Computed properties of CuNbAl2 (P4/mmm)

This crystal was derived from TiNbAl2 (P4/mmm) by replacing Ti by Cu.

Structure relaxed by r2SCAN in the program VASP. Relaxed separately: the hybrid HSE06 (VASP).

Computing times, on virtual CPUs of a shared Intel Xeon server
Method | k-points | One run
r2SCAN (VASP) | 10×10×10 | 3.5 min on 1 CPU
OFR2 (VASP) | 10×10×10 | 96 s on 1 CPU
LAK (VASP) | 10×10×10 | 2.3 min on 2 CPUs
HSE06 (VASP) | 8×8×8 | 3.9 min on 16 CPUs
One run is the wall time to compute the 4-atom cell from scratch, at fixed geometry with those k-points, plus any analysis of its bands, orbitals and charges, which differs between methods. HSE06 (VASP) takes its exact exchange from every second k-point along each axis.

The thermal expansion is from quasi-harmonic theory to first order, for the perfect crystal. Against 74 measured crystals, r2SCAN's mean coefficient was typically 10% off, and one time in ten 30% or more. PBEsol's was no worse, at 9% and 21%. The phonons were computed in supercells, with k-meshes of their own and a smearing of 0.3 eV. The learned potential's expansion is only a rough guide: typically 10% off PBEsol's, and at times a third or more. A metal's electrons add a small part, which the learned potential leaves out. Against 8 measured crystals, r2SCAN and PBEsol were typically about a fifth too low across the c axis, and a tenth off along it. The c axis is each cell's own axis of highest symmetry. HSE06 tends to make a metal's bands too wide and its moments too large, so a GGA is often nearer to measurement.

data_CuNbAl2
_symmetry_space_group_name_H-M 'P4/mmm'
_symmetry_Int_Tables_number 123
_cell_length_a 3.961
_cell_length_b 3.961
_cell_length_c 3.758
_cell_angle_alpha 90
_cell_angle_beta 90
_cell_angle_gamma 90
loop_
_atom_site_label
_atom_site_fract_x
_atom_site_fract_y
_atom_site_fract_z
Al1 0 0.5 0.5
Cu1 0 0 0
Nb1 0.5 0.5 0

Property | r2SCAN | HSE06
Formation energy (eV/atom) | −0.394 | −0.423
Volume per atom (Å³) | 14.74 | 14.79
Mean linear thermal expansion coefficient at 300 K (10⁻⁶/K) | 9.21 | n/a
Thermal expansion coefficient across the c axis at 300 K (10⁻⁶/K) | 9.47 | n/a

It has no band gap in r2SCAN, and the states at the Fermi level are mainly Nb d. It has none in HSE06 either. The machine-learned potential PET-OMAD-S disagrees on the mean linear thermal expansion coefficient at 300 K, giving 13.45 × 10⁻⁶/K.

At 0 K, r2SCAN finds no imaginary vibration at the zone centre.